Relaxed structures: GaFeO3

In GaFeO3, every Ga atom was replaced by Sc or In. Each began in the structure of GaFeO3, and the atoms and the lattice relaxed within its symmetry.

GaFeO3 (R-3), spin-polarized, relaxed in PBE (Quantum ESPRESSO):
{"group": "R-3", "cell": {"a": 5.087, "c": 13.744}, "sites": [["Fe", "6c", 0, 0, 0.1402], ["Ga", "6c", 0, 0, 0.3529], ["O", "18f", 0.0026, 0.6957, 0.2512]]}

ScFeO3 (R-3), held on the lattice of GaFeO3, spin-polarized, relaxed in PBE (Quantum ESPRESSO):
{"group": "R-3", "cell": {"a": 5.088, "c": 13.744}, "sites": [["Fe", "6c", 0, 0, 0.1445], ["O", "18f", 0.0133, 0.3086, 0.7516], ["Sc", "6c", 0, 0, 0.3577]]}
